Relaxed structures: Ag3SbS3

In Ag3SbS3, every Ag atom was replaced by Na, Cu or Au. Each began in the structure of Ag3SbS3, and the atoms and the lattice relaxed within its symmetry.

Au3SbS3 (R3c), held on the lattice of Ag3SbS3, relaxed in PBEsol (VASP):
{"group": "R3c", "cell": {"a": 10.637, "c": 9.118}, "sites": [["Au", "18b", 0.1178, 0.3955, 0.9687], ["S", "18b", 0.1059, 0.5514, 0.7998], ["Sb", "6a", 0, 0, 0.4687]]}
